Computed properties of TiNb2Al (P4/mmm)

This crystal was built from TiW2Al (P4/mmm; itself made from TiCo2Al by substitution) by replacing W by Nb.

How was it computed?
The geometry is from PBEsol (420 eV cutoff) under symmetry constraints. Values from the machine-learned potential PET-OMAD-S follow a separate relaxation.

Computing times, on virtual CPUs of a shared Intel Xeon (Granite Rapids) server
Method | k-points | One run
PBEsol | 11×11×6 | 20 s on 1 CPU
r2SCAN | 11×11×6 | 11 s on 1 CPU
PET-OMAD-S | n/a | under 1 s on 1 CPU
One run is the wall time to compute the 4-atom cell from scratch, at fixed geometry with those k-points, plus any analysis of its bands, orbitals and charges, which differs between methods.

The plasma energy is the unscreened one, from the bands' slopes on the Fermi surface, which was sampled on a fine grid of its own, and not on the k-mesh. It is not the plasmon's energy, which is shifted by transitions between bands. Among metals that have been measured, Drude fits to optical data mostly come within 10% of such values for simple and noble metals. They are up to about 40% lower for transition metals and their compounds, and lower still for strongly correlated ones. The mean over directions is a root mean square. The product ρλ of resistivity and mean free path follows from the Fermi surface alone, which was sampled on a fine grid of its own, and not on the k-mesh. It assumes one mean free path λ for all electrons, and gives neither ρ nor λ by itself. The smaller it is, the less resistivity a thin film's or wire's surfaces add. As a guide to real films it is rough: among metals that have been measured, fits to resistivity against thickness match it for some, and are larger for most, at times tenfold. The mean over directions is a harmonic one.

What does the calculation predict?
Property | PBEsol | PET-OMAD-S
Formation energy (eV/atom) | −0.118 | −0.083
Volume per atom (Å³) | 16.64 | 16.78
Drude plasma energy (mean over directions), in eV | 4.35 | n/a
Resistivity times mean free path, ρλ (mean over directions), in 10⁻¹⁶ Ω m² | 9.59 | n/a

It has no band gap in PBEsol, and the states at the Fermi level are mainly Nb d and Ti d.

What is known of its stability?
At 0 K, r2SCAN in a DFT program finds almost no stiffness against one strain.

Where are the atoms?
The crystal is tetragonal (P4/mmm). Its primitive cell in fractional coordinates:
a, b, c = 3.378, 3.378, 5.834 Å; α, β, γ = 90°, 90°, 90°
Al 0 0 0
Ti 0 0 0.5
Nb 0.5 0.5 0.2485
Nb 0.5 0.5 0.7515